Relaxed structures: Al3P2As

Biaxial strain was applied to Al3P2As in the (001) plane. Positive strain is tensile. The atoms and the rest of the lattice relaxed, so that the only stress is the imposed one.

Al3P2As (C222), +0.8% biaxial strain in the (001) plane, relaxed in PBEsol (VASP):
{"group": "C222", "cell": {"a": 5.584, "b": 16.747, "c": 5.494}, "sites": [["Al", "4k", 0.25, 0.25, 0.7619], ["Al", "8l", 0.2453, 0.4186, 0.2471], ["As", "4h", 0, 0.1663, 0.5], ["P", "2a", 0, 0, 0], ["P", "2c", 0, 0.5, 0.5], ["P", "4g", 0, 0.3349, 0]]}

Al3P2As (C222), +1.6% biaxial strain in the (001) plane, relaxed in PBEsol (VASP):
{"group": "C222", "cell": {"a": 5.628, "b": 16.88, "c": 5.447}, "sites": [["Al", "4k", 0.25, 0.25, 0.7381], ["Al", "8l", 0.2453, 0.0814, 0.253], ["As", "4g", 0, 0.3337, 0], ["P", "2a", 0, 0, 0], ["P", "2c", 0, 0.5, 0.5], ["P", "4h", 0, 0.1652, 0.5]]}

Al3P2As (C222), +2.4% biaxial strain in the (001) plane, relaxed in PBEsol (VASP):
{"group": "C222", "cell": {"a": 5.673, "b": 17.013, "c": 5.399}, "sites": [["Al", "4k", 0.25, 0.25, 0.738], ["Al", "8l", 0.2453, 0.0814, 0.2531], ["As", "4g", 0, 0.3338, 0], ["P", "2a", 0, 0, 0], ["P", "2c", 0, 0.5, 0.5], ["P", "4h", 0, 0.1652, 0.5]]}

Al3P2As (C222), +2.4% biaxial strain in the (001) plane, other dimensions held, relaxed in PBEsol (VASP):
{"group": "C222", "cell": {"a": 5.673, "b": 17.013, "c": 5.54}, "sites": [["Al", "4k", 0.25, 0.25, 0.7384], ["Al", "8l", 0.2453, 0.0814, 0.253], ["As", "4g", 0, 0.3338, 0], ["P", "2a", 0, 0, 0], ["P", "2c", 0, 0.5, 0.5], ["P", "4h", 0, 0.1652, 0.5]]}
